Relaxed structures: Nb4N5

In Nb4N5, a fraction x of the N atoms was replaced by C. Every composition used one cell of 9 atoms with 5 of these sites, and the atoms and the lattice relaxed.

Nb4N5 (I4/m), relaxed in PBEsol (VASP):
{"group": "I4/m", "cell": {"a": 6.821, "c": 4.262}, "sites": [["N", "2b", 0, 0, 0.5], ["N", "8h", 0.0925, 0.3055, 0], ["Nb", "8h", 0.1044, 0.2852, 0.5]]}
